Relaxed structures: HfZrCoSi2

Films of HfZrCoSi2 with (010) faces were cut to different thicknesses. Each has the bulk's composition, and bare surfaces. Indices refer to the conventional cell of the ordered crystal (C2/m). The in-plane lattice was held at the bulk's, and all atoms relaxed.

HfZrCoSi2 (C2/m), relaxed in r2SCAN+rVV10:
{"group": "C2/m", "cell": {"a": 9.836, "b": 3.843, "c": 9.353, "beta": 118.53}, "sites": [["Co", "4i", 0.2242, 0.5, 0.8774], ["Hf", "4i", 0.0009, 0, 0.1737], ["Si", "4i", 0.0106, 0.5, 0.3748], ["Si", "4i", 0.1427, 0.5, 0.0705], ["Zr", "4i", 0.1889, 0, 0.6017]]}

The (010) surface of HfZrCoSi2 (C2/m), 3.8 Å film, relaxed in r2SCAN:
20
Lattice="9.8336 0.0058 0 -4.4516 8.248 0 0 0 14.9185" pbc="T T F"
Si 1.091 0.74 6.15
Si 4.291 7.513 6.15
Si 8.108 3.018 6.41
Si -2.726 5.236 6.41
Zr 6.448 0.648 6.714
Zr -1.066 7.606 6.714
Hf 3.382 2.817 6.804
Co 0.646 2.989 6.767
Co 4.736 5.265 6.767
Hf 2 5.437 6.804
Hf -0.691 1.31 8.115
Hf 6.073 6.943 8.115
Co 2.045 1.138 8.151
Zr 6.076 3.485 8.204
Zr -0.694 4.769 8.204
Co 3.337 7.116 8.151
Si 4.416 1.115 8.509
Si 0.966 7.139 8.509
Si 1.6 3.387 8.769
Si 3.782 4.867 8.769

The (010) surface of HfZrCoSi2 (C2/m), 3.8 Å film, relaxed in PBEsol:
20
Lattice="9.7872 0.0001 0 -4.4354 8.1975 0 0 0 14.9185" pbc="T T F"
Si 1.084 0.726 6.153
Si 4.268 7.472 6.153
Si 8.073 2.98 6.379
Si -2.721 5.218 6.379
Zr 6.411 0.643 6.751
Hf 3.376 2.793 6.796
Co 0.64 2.972 6.761
Co 4.711 5.226 6.761
Hf 1.976 5.404 6.796
Zr -1.059 7.554 6.751
Hf -0.7 1.306 8.122
Hf 6.052 6.892 8.122
Co 2.036 1.127 8.158
Zr 6.053 3.455 8.167
Zr -0.701 4.742 8.167
Co 3.316 7.07 8.158
Si 4.39 1.119 8.54
Si 0.962 7.078 8.54
Si 1.592 3.373 8.765
Si 3.76 4.825 8.765

The (010) surface of HfZrCoSi2 (C2/m), 3.8 Å film, relaxed in r2SCAN+rVV10:
20
Lattice="9.8145 0.0074 0 -4.4417 8.2307 0 0 0 14.9185" pbc="T T F"
Si 1.084 0.74 6.147
Si 4.289 7.498 6.147
Si 8.097 3.013 6.404
Si -2.724 5.225 6.404
Zr 6.434 0.647 6.716
Zr -1.062 7.592 6.716
Hf 3.378 2.811 6.798
Co 0.648 2.987 6.769
Co 4.725 5.251 6.769
Hf 1.995 5.427 6.798
Co 2.038 1.132 8.149
Hf -0.691 1.308 8.121
Hf 6.064 6.93 8.121
Co 3.335 7.106 8.149
Zr 6.067 3.48 8.203
Zr -0.694 4.758 8.203
Si 4.404 1.114 8.515
Si 0.968 7.124 8.515
Si 1.602 3.379 8.772
Si 3.771 4.859 8.772

The (010) surface of HfZrCoSi2 (C2/m), 5.8 Å film, relaxed in r2SCAN:
30
Lattice="9.8336 0.0058 0 -4.4516 8.248 0 0 0 16.8369" pbc="T T F"
Si 1.077 0.696 6.378
Si 4.305 7.558 6.378
Si -1.605 3.093 6.48
Si 6.987 5.161 6.48
Zr 6.396 0.689 6.61
Hf 3.332 2.654 6.554
Co 0.678 2.907 6.606
Co 4.704 5.347 6.606
Hf 2.05 5.6 6.554
Zr -1.014 7.565 6.61
Si 4.438 1.121 8.418
Co 2.041 1.316 8.418
Hf 9.071 1.416 8.418
Zr 6.185 3.313 8.418
Si 1.548 3.611 8.418
Si 3.834 4.643 8.418
Zr -0.803 4.941 8.418
Hf -3.689 6.838 8.418
Co 3.341 6.938 8.418
Si 0.944 7.133 8.418
Zr 6.396 0.689 10.227
Co 0.678 2.907 10.231
Co 4.704 5.347 10.231
Zr -1.014 7.565 10.227
Hf 3.332 2.654 10.283
Hf 2.05 5.6 10.283
Si -1.605 3.093 10.357
Si 6.987 5.161 10.357
Si 1.077 0.696 10.459
Si 4.305 7.558 10.459

The (010) surface of HfZrCoSi2 (C2/m), 5.8 Å film, relaxed in PBEsol:
30
Lattice="9.7872 0.0001 0 -4.4354 8.1975 0 0 0 16.8369" pbc="T T F"
Si 1.08 0.692 6.381
Si 4.272 7.505 6.381
Si -1.612 3.056 6.498
Si 6.964 5.141 6.498
Zr 6.373 0.687 6.639
Hf 3.331 2.645 6.562
Co 0.667 2.904 6.596
Co 4.685 5.293 6.596
Hf 2.021 5.552 6.562
Zr -1.021 7.511 6.639
Si 4.415 1.113 8.418
Co 2.033 1.292 8.418
Hf -0.754 1.394 8.418
Zr 6.149 3.294 8.418
Si 1.539 3.583 8.418
Si 3.812 4.615 8.418
Zr -0.798 4.904 8.418
Hf -3.681 6.804 8.418
Co 3.319 6.906 8.418
Si 0.937 7.085 8.418
Zr 6.373 0.687 10.198
Co 0.667 2.904 10.241
Co 4.685 5.293 10.241
Zr -1.021 7.511 10.198
Hf 3.331 2.645 10.275
Si -1.612 3.056 10.339
Si 6.964 5.141 10.339
Hf 2.021 5.552 10.275
Si 1.08 0.692 10.456
Si 4.272 7.505 10.456

The (010) surface of HfZrCoSi2 (C2/m), 5.8 Å film, relaxed in r2SCAN+rVV10:
30
Lattice="9.8145 0.0074 0 -4.4417 8.2307 0 0 0 16.8369" pbc="T T F"
Si 1.075 0.693 6.378
Si 4.298 7.545 6.378
Si -1.6 3.084 6.478
Si 6.973 5.154 6.478
Zr 6.38 0.694 6.609
Hf 3.332 2.65 6.554
Co 0.681 2.904 6.606
Co 4.692 5.334 6.606
Hf 2.041 5.588 6.554
Zr -1.007 7.545 6.609
Si 4.427 1.119 8.418
Co 2.035 1.312 8.418
Hf 9.053 1.414 8.418
Zr 6.174 3.307 8.418
Si 1.547 3.604 8.418
Si 3.826 4.634 8.418
Zr -0.801 4.931 8.418
Hf -3.68 6.824 8.418
Co 3.338 6.927 8.418
Si 0.945 7.119 8.418
Zr 6.38 0.694 10.228
Co 0.681 2.904 10.231
Co 4.692 5.334 10.231
Zr -1.007 7.545 10.228
Hf 3.332 2.65 10.283
Hf 2.041 5.588 10.283
Si -1.6 3.084 10.359
Si 6.973 5.154 10.359
Si 1.075 0.693 10.459
Si 4.298 7.545 10.459

The (010) surface of HfZrCoSi2 (C2/m), 7.7 Å film, relaxed in r2SCAN:
40
Lattice="9.8336 0.0058 0 -4.4516 8.248 0 0 0 18.7554" pbc="T T F"
Si 1.025 0.757 6.231
Si 4.357 7.497 6.231
Si -1.615 3.1 6.405
Si 6.997 5.154 6.405
Hf 3.399 2.776 6.608
Hf 1.983 5.478 6.608
Zr 6.455 0.646 6.651
Co 0.689 2.971 6.672
Co 4.693 5.283 6.672
Zr -1.074 7.608 6.651
Co 2.138 1.157 8.248
Co 3.244 7.097 8.248
Hf 9.057 1.438 8.333
Hf -3.676 6.816 8.333
Si 4.472 1.163 8.422
Zr 6.146 3.413 8.413
Zr -0.764 4.841 8.413
Si 0.91 7.091 8.422
Si 1.599 3.475 8.569
Si 3.783 4.779 8.569
Si 1.092 0.652 10.186
Si 4.29 7.602 10.186
Zr 6.379 0.72 10.343
Si 8.052 2.97 10.333
Si -2.67 5.284 10.333
Zr -0.997 7.534 10.343
Hf 3.467 2.695 10.422
Hf 1.915 5.559 10.422
Co 0.553 2.97 10.508
Co 4.829 5.284 10.508
Co 2.002 1.156 12.083
Hf -0.708 1.351 12.147
Zr 6.069 3.486 12.104
Zr -0.687 4.767 12.104
Hf 6.09 6.903 12.147
Co 3.38 7.098 12.083
Si 4.306 1.027 12.351
Si 1.076 7.227 12.351
Si 1.666 3.37 12.524
Si 3.715 4.884 12.524

The (010) surface of HfZrCoSi2 (C2/m), 7.7 Å film, relaxed in PBEsol:
40
Lattice="9.7872 0.0001 0 -4.4354 8.1975 0 0 0 18.7554" pbc="T T F"
Si 1.061 0.73 6.269
Si 4.291 7.467 6.269
Si -1.618 3.069 6.415
Si 6.97 5.128 6.415
Hf 3.387 2.738 6.613
Hf 1.965 5.46 6.613
Zr 6.384 0.657 6.674
Co 0.686 2.948 6.662
Co 4.666 5.249 6.662
Zr -1.033 7.541 6.674
Co 2.13 1.162 8.284
Hf 9.018 1.411 8.317
Hf -3.666 6.787 8.317
Co 3.221 7.036 8.284
Zr 6.113 3.385 8.403
Zr -0.762 4.812 8.403
Si 4.443 1.157 8.455
Si 0.909 7.041 8.455
Si 1.591 3.464 8.561
Si 3.761 4.733 8.561
Si 1.085 0.635 10.194
Si 4.267 7.563 10.194
Si 8.02 2.942 10.3
Si -2.668 5.255 10.3
Zr 6.35 0.714 10.352
Hf 3.446 2.688 10.438
Hf 1.906 5.51 10.438
Zr -0.998 7.484 10.352
Co 0.546 2.937 10.472
Co 4.806 5.261 10.472
Co 1.99 1.151 12.094
Hf -0.711 1.361 12.142
Zr 6.079 3.442 12.082
Zr -0.727 4.756 12.082
Hf 6.063 6.837 12.142
Co 3.362 7.047 12.094
Si 4.294 1.03 12.341
Si 1.057 7.168 12.341
Si 1.615 3.368 12.487
Si 3.737 4.829 12.487

The (010) surface of HfZrCoSi2 (C2/m), 7.7 Å film, relaxed in r2SCAN+rVV10:
40
Lattice="9.8145 0.0074 0 -4.4417 8.2307 0 0 0 18.7554" pbc="T T F"
Si 1.019 0.759 6.229
Si 4.354 7.479 6.229
Si -1.61 3.092 6.405
Si 6.983 5.147 6.405
Hf 3.399 2.774 6.609
Hf 1.973 5.464 6.609
Zr 6.445 0.649 6.654
Co 0.689 2.97 6.676
Co 4.684 5.268 6.676
Zr -1.072 7.589 6.654
Co 2.132 1.152 8.246
Co 3.241 7.086 8.246
Hf 9.04 1.437 8.337
Hf -3.667 6.801 8.337
Si 4.463 1.162 8.424
Zr 6.134 3.407 8.415
Zr -0.761 4.831 8.415
Si 0.91 7.076 8.424
Si 1.597 3.467 8.572
Si 3.775 4.771 8.572
Si 1.089 0.652 10.183
Si 4.284 7.586 10.183
Zr 6.367 0.719 10.341
Si 8.038 2.964 10.332
Si -2.665 5.274 10.332
Zr -0.994 7.519 10.341
Hf 3.461 2.689 10.418
Hf 1.912 5.549 10.418
Co 0.554 2.967 10.509
Co 4.819 5.271 10.509
Co 1.997 1.149 12.08
Hf -0.713 1.345 12.146
Zr 6.056 3.477 12.101
Zr -0.683 4.761 12.101
Hf 6.086 6.893 12.146
Co 3.376 7.089 12.08
Si 4.297 1.028 12.351
Si 1.076 7.211 12.351
Si 1.667 3.36 12.526
Si 3.706 4.878 12.526
